Computed properties of In4GaNAs4 (I4mm)

This crystal was built from In4GaPAs4 (I4mm; itself made from InAs by substitution) by replacing P by N.

Structure relaxed by PBE in the program VASP. Relaxed separately: the machine-learned potential SevenNet-l3i5.

Computing times, on virtual CPUs of a shared server
Method | k-points | One run
PBE (VASP) | 7×7×7 | 2.4 min on 4 CPUs
r2SCAN (VASP) | 7×7×7 | 6 min on 4 CPUs
SevenNet-l3i5 | n/a | under 1 s on 1 CPU
One run is the wall time to compute the 10-atom cell from scratch, at fixed geometry with those k-points, plus any analysis of its bands, orbitals and charges, which differs between methods.

A machine-learned potential finds that this structure, once disturbed, distorts and gains at least 93 meV per atom. The density of states is a broadened average over interpolated bands, and can be 20% or more from the value at the Fermi level itself. In a related crystal, the density of states at E_F still moved on a denser k-mesh.

The crystal is tetragonal, I4mm (No. 107), with a = 3.878 Å, c = 28.592 Å. Its sites are N 2a (0, 0, 0.7973); Ga 2a (0, 0, 0.7292); As 2a (0, 0, 0.9880), 2a (0, 0, 0.6104), 2a (0, 0, 0.2048), 2a (0, 0, 0.3933); In 2a (0, 0, 0.0927), 2a (0, 0, 0.2984), 2a (0, 0, 0.8756), 2a (0, 0, 0.5105).

Property | Method and value
Formation energy (eV/atom) | PBE gives 0.138, SevenNet-l3i5 gives 0.091
Volume per atom (Å³) | PBE gives 21.50, SevenNet-l3i5 gives 21.80
Density of states at E_F (states/eV per atom) | PBE gives 0.43
Highest phonon at Γ (cm⁻¹) | SevenNet-l3i5 gives 515

It has no band gap in PBE. Local-orbital LDA in the program CP2K disagrees on the volume per atom, giving 19.81 Å³. The tight-binding model GFN1-xTB has no result, as it failed a test of convergence.

At 0 K, local-orbital LDA in the program CP2K finds it unstable, with imaginary vibration at the zone centre (down to 219i cm⁻¹). In PBE it is unstable against its elements.